Computed properties of WRe3STe7 (Pm)

This crystal was built from WMo3STe7 (Pm; itself made from MoTe2 by substitution) by replacing Mo by Re.

How was it computed?
r2SCAN+rVV10: meta-GGA DFT (VASP), gave the structure

Computing times, on virtual CPUs of a shared Intel Xeon server
Method | k-points | One run
r2SCAN+rVV10 (VASP) | 5×9×2 | 6 min on 4 CPUs
r2SCAN (VASP) | 5×9×2 | 7 min on 2 CPUs
One run is the wall time to compute the 12-atom cell from scratch, at fixed geometry with those k-points, plus any analysis of its bands, orbitals and charges, which differs between methods.

A machine-learned potential finds that this structure, once disturbed, distorts and gains at least 53 meV per atom. The formation energy's elemental references include the S8 molecule. The density of states is a broadened average over interpolated bands, and can be 20% or more from the value at the Fermi level itself.

Where are the atoms?
data_WRe3STe7
_symmetry_space_group_name_H-M 'Pm'
_symmetry_Int_Tables_number 6
_cell_length_a 6.184
_cell_length_b 3.4
_cell_length_c 14.249
_cell_angle_alpha 90
_cell_angle_beta 94.07
_cell_angle_gamma 90
loop_
_atom_site_label
_atom_site_fract_x
_atom_site_fract_y
_atom_site_fract_z
S1 0.5786 0 0.0863
Re1 0.7884 0.5 0.0036
Re2 0.6974 0 0.4929
Re3 0.3265 0.5 0.5012
Te1 0.4009 0.5 0.8961
Te2 0.8933 0 0.8675
Te3 0.0832 0.5 0.1505
Te4 0.4636 0 0.6392
Te5 0.5603 0.5 0.354
Te6 0.9598 0.5 0.6017
Te7 0.0639 0 0.3944
W1 0.1841 0 0.0125

What does the calculation predict?
Property | r2SCAN+rVV10
Formation energy (eV/atom) | −0.070
Volume per atom (Å³) | 24.90
Density of states within 0.4 eV of E_F (states/eV per atom) | 0.40

It has no band gap in r2SCAN+rVV10, and the states at the Fermi level are mainly Re d.